Computed properties of Zr3NbO8 (P-43m)

This crystal was derived from Zr3TiO8 (P-42m; itself made from ZrO2 by substitution) by replacing Ti by Nb.

How was it computed?
The geometry is from r2SCAN (our DFT code, 500 eV cutoff) under symmetry constraints. Values from the hybrid HSE06 (our DFT code) and the machine-learned potential MACE-MPA-0 follow a separate relaxation.

Computing times, on virtual CPUs of a shared AMD EPYC server
Method | k-points | One run
r2SCAN (our DFT code) | 7×7×7 | 29 s on 1 CPU
r2SCAN (VASP) | 7×7×7 | not given
SCAN (VASP) | 7×7×7 | not given
HSE06 (our DFT code) | 7×7×7 | 47 s on 6 CPUs
MACE-MPA-0 | n/a | under 1 s on 1 CPU
PBEsol+DMFT (w2dynamics) | 10×10×10 | not given
One run is the wall time to compute the 12-atom cell from scratch, at fixed geometry with those k-points, plus any analysis of its bands, orbitals and charges, which differs between methods. DMFT's k-points and times are for primitive cells, which can have fewer atoms, and one run covers its bands and all the iterations of its loop.

A machine-learned potential finds that this structure, once disturbed, distorts and gains at least 7 meV per atom. HSE06 tends to make a metal's bands too wide and its moments too large, so a GGA is often nearer to measurement. The density of states is a broadened average over interpolated bands, and can be 20% or more from the value at the Fermi level itself.

Where are the atoms?
The crystal is cubic (P-43m). Its primitive cell in POSCAR format:
Zr3NbO8
1.0
-5.1029 0 0
0 -5.1029 0
0 0 5.1029
O Nb Zr
8 1 3
Direct
0.7226 0.2774 0.2774
0.7821 0.2179 0.7821
0.7226 0.7226 0.7226
0.7821 0.7821 0.2179
0.2774 0.7226 0.2774
0.2179 0.7821 0.7821
0.2774 0.2774 0.7226
0.2179 0.2179 0.2179
0.5 0.5 0.5
0.5 0 0
0 0 0.5
0 0.5 0

What does the calculation predict?
Property | Method and value
Formation energy (eV/atom) | r2SCAN gives −3.415, HSE06 gives −3.233, MACE-MPA-0 gives −3.264
Volume per atom (Å³) | r2SCAN gives 11.07, HSE06 gives 10.93, MACE-MPA-0 gives 11.56
Bulk modulus (GPa) | MACE-MPA-0 gives 209
Density of states within 0.4 eV of E_F (states/eV per atom) | r2SCAN gives 0.45, HSE06 gives 0.37

It has no band gap in r2SCAN, and the states at the Fermi level are mainly Nb d. It has none in HSE06 either. Dynamical mean-field theory (PBEsol+DMFT in w2dynamics; U = 3.1 eV and J = 0.48 eV on Nb d; a static U of 8 eV on O p) describes the paramagnet at 600 K. Such results depend on U and J, and a gap is typically 0.6 eV off. The paramagnet is an insulator, whose states are 78% Nb d just below the gap and 68% just above. It has a gap of about 0.4 eV and unscreened d moments of up to 0.9 μB.

What is known of its stability?
At 0 K, r2SCAN finds it unstable, with imaginary vibration at the zone centre (down to 138i cm⁻¹).